Relaxed structures: ZrNb2VN4

Films of ZrNb2VN4 with (100) faces were cut to different thicknesses. Each has the bulk's composition, and bare surfaces. Indices refer to the conventional cell of the ordered crystal (Imm2). On the hexagonal axes of the simpler crystal in which V and Zr aren't told apart, (100) is of the type {11-20}. The in-plane lattice was held at the bulk's, and all atoms relaxed.

ZrNb2VN4 (Imm2), relaxed in PBEsol:
{"group": "Imm2", "cell": {"a": 2.97, "b": 10.807, "c": 5.12}, "sites": [["N", "4d", 0, 0.1229, 0.0126], ["N", "4d", 0, 0.3727, 0.9885], ["Nb", "4d", 0, 0.2512, 0.3346], ["V", "2b", 0, 0.5, 0.6622], ["Zr", "2a", 0, 0, 0.6664]]}

The (100) surface of ZrNb2VN4 (Imm2), 4.5 Å film, relaxed in r2SCAN:
24
Lattice="5.1503 0 0 0 10.9243 0 0 0 15.9703" pbc="T T F"
N 2.606 1.378 6.497
Zr 4.103 5.462 6.5
N 2.606 9.546 6.497
Nb 1.154 2.724 6.619
N 2.525 4.122 6.623
N 2.525 6.803 6.623
Nb 1.154 8.2 6.619
V 3.915 0 6.859
Zr 1.558 0 7.985
N 5.128 1.428 7.985
Nb 3.561 2.748 7.985
N 0.007 4.151 7.985
V 1.678 5.462 7.985
N 0.007 6.773 7.985
Nb 3.561 8.176 7.985
N 5.128 9.496 7.985
V 3.915 0 9.112
N 2.525 4.122 9.347
N 2.525 6.803 9.347
Nb 1.154 2.724 9.351
Nb 1.154 8.2 9.351
N 2.606 1.378 9.474
Zr 4.103 5.462 9.471
N 2.606 9.546 9.474

The (100) surface of ZrNb2VN4 (Imm2), 4.5 Å film, relaxed in PBEsol:
24
Lattice="5.12 0 0 0 10.8072 0 0 0 15.9703" pbc="T T F"
N 2.602 1.365 6.5
Zr 4.09 5.404 6.503
N 2.602 9.442 6.5
Nb 1.13 2.682 6.629
N 2.504 4.082 6.632
N 2.504 6.725 6.632
Nb 1.13 8.125 6.629
V 3.918 0 6.86
Zr 1.562 0 7.985
N 5.095 1.407 7.985
Nb 3.534 2.725 7.985
N 0.01 4.108 7.985
V 1.638 5.404 7.985
N 0.01 6.699 7.985
Nb 3.534 8.082 7.985
N 5.095 9.4 7.985
V 3.918 0 9.111
Nb 1.13 2.682 9.341
N 2.504 4.082 9.338
N 2.504 6.725 9.338
Nb 1.13 8.125 9.341
N 2.602 1.365 9.471
Zr 4.09 5.404 9.467
N 2.602 9.442 9.471

The (100) surface of ZrNb2VN4 (Imm2), 5.9 Å film, relaxed in r2SCAN:
32
Lattice="5.1503 0 0 0 10.9243 0 0 0 17.4555" pbc="T T F"
Zr 4.056 5.462 6.426
N 2.635 1.367 6.565
Nb 1.127 2.718 6.596
N 2.532 4.103 6.618
N 2.532 6.821 6.618
Nb 1.127 8.206 6.596
N 2.635 9.557 6.565
V 3.967 0 6.848
N 5.131 1.394 7.935
N 0.018 4.098 7.872
V 1.643 5.462 7.946
N 0.018 6.827 7.872
N 5.131 9.531 7.935
Zr 1.634 0 7.987
Nb 3.508 2.732 7.975
Nb 3.508 8.192 7.975
V 4.218 0 9.51
Nb 0.933 2.73 9.481
N 2.556 4.069 9.52
Zr 4.209 5.462 9.469
N 2.556 6.856 9.52
Nb 0.933 8.194 9.481
N 2.593 1.365 9.583
N 2.593 9.56 9.583
V 1.392 5.462 10.607
N 5.107 1.359 10.837
N 5.107 9.566 10.837
Nb 3.702 2.744 10.86
N 0.06 4.095 10.891
N 0.06 6.829 10.891
Nb 3.702 8.181 10.86
Zr 1.481 0 11.03

The (100) surface of ZrNb2VN4 (Imm2), 5.9 Å film, relaxed in PBEsol:
32
Lattice="5.12 0 0 0 10.8072 0 0 0 17.4555" pbc="T T F"
Zr 4.053 5.404 6.43
N 2.625 1.353 6.559
Nb 1.102 2.671 6.606
N 2.515 4.063 6.62
N 2.515 6.744 6.62
Nb 1.102 8.136 6.606
N 2.625 9.454 6.559
V 3.96 0 6.849
N 0.025 4.054 7.88
V 1.634 5.404 7.939
N 0.025 6.754 7.88
Zr 1.63 0 7.996
N 5.092 1.368 7.963
Nb 3.482 2.704 7.976
Nb 3.482 8.103 7.976
N 5.092 9.439 7.963
V 4.194 0 9.516
Nb 0.922 2.7 9.479
N 2.532 4.036 9.492
Zr 4.19 5.404 9.46
N 2.532 6.772 9.492
Nb 0.922 8.108 9.479
N 2.585 1.35 9.576
N 2.585 9.457 9.576
V 1.401 5.404 10.606
N 5.075 1.34 10.835
Nb 3.662 2.733 10.85
Nb 3.662 8.074 10.85
N 5.075 9.467 10.835
N 0.065 4.051 10.897
N 0.065 6.756 10.897
Zr 1.493 0 11.025

The (100) surface of ZrNb2VN4 (Imm2), 7.4 Å film, relaxed in r2SCAN:
40
Lattice="5.1503 0 0 0 10.9243 0 0 0 18.9407" pbc="T T F"
Zr 4.115 5.462 6.449
N 2.643 1.387 6.507
N 2.643 9.538 6.507
Nb 1.108 2.799 6.58
N 2.549 4.11 6.646
N 2.549 6.814 6.646
Nb 1.108 8.125 6.58
V 3.909 0 6.77
Zr 1.627 0 7.936
N 5.109 1.376 7.917
N 0.041 4.083 7.925
N 0.041 6.842 7.925
N 5.109 9.548 7.917
Nb 3.488 2.72 7.993
V 1.705 5.462 8.013
Nb 3.488 8.205 7.993
V 4.27 0 9.47
N 2.594 1.395 9.47
Nb 0.867 2.734 9.47
N 2.532 4.11 9.47
Zr 4.284 5.462 9.47
N 2.532 6.814 9.47
Nb 0.867 8.19 9.47
N 2.594 9.53 9.47
Nb 3.488 2.72 10.947
V 1.705 5.462 10.928
Nb 3.488 8.205 10.947
Zr 1.627 0 11.005
N 5.109 1.376 11.024
N 0.041 4.083 11.015
N 0.041 6.842 11.015
N 5.109 9.548 11.024
V 3.909 0 12.171
N 2.549 4.11 12.295
N 2.549 6.814 12.295
N 2.643 1.387 12.433
Nb 1.108 2.799 12.361
Nb 1.108 8.125 12.361
N 2.643 9.538 12.433
Zr 4.115 5.462 12.491

The (100) surface of ZrNb2VN4 (Imm2), 7.4 Å film, relaxed in PBEsol:
40
Lattice="5.12 0 0 0 10.8072 0 0 0 18.9407" pbc="T T F"
N 2.632 1.374 6.507
Zr 4.097 5.404 6.459
N 2.632 9.433 6.507
Nb 1.086 2.713 6.597
N 2.514 4.078 6.649
N 2.514 6.73 6.649
Nb 1.086 8.094 6.597
V 3.926 0 6.789
Zr 1.63 0 7.941
N 0.047 4.045 7.932
N 0.047 6.762 7.932
N 5.074 1.352 7.953
Nb 3.467 2.703 7.99
V 1.685 5.404 8.02
Nb 3.467 8.104 7.99
N 5.074 9.455 7.953
V 4.237 0 9.47
N 2.597 1.376 9.47
Nb 0.866 2.701 9.47
N 2.508 4.068 9.47
Zr 4.267 5.404 9.47
N 2.508 6.74 9.47
Nb 0.866 8.107 9.47
N 2.597 9.432 9.47
V 1.685 5.404 10.92
Zr 1.63 0 11
N 5.074 1.352 10.988
Nb 3.467 2.703 10.951
N 0.047 4.045 11.008
N 0.047 6.762 11.008
Nb 3.467 8.104 10.951
N 5.074 9.455 10.988
V 3.926 0 12.151
Nb 1.086 2.713 12.344
N 2.514 4.078 12.291
N 2.514 6.73 12.291
Nb 1.086 8.094 12.344
N 2.632 1.374 12.433
N 2.632 9.433 12.433
Zr 4.097 5.404 12.481
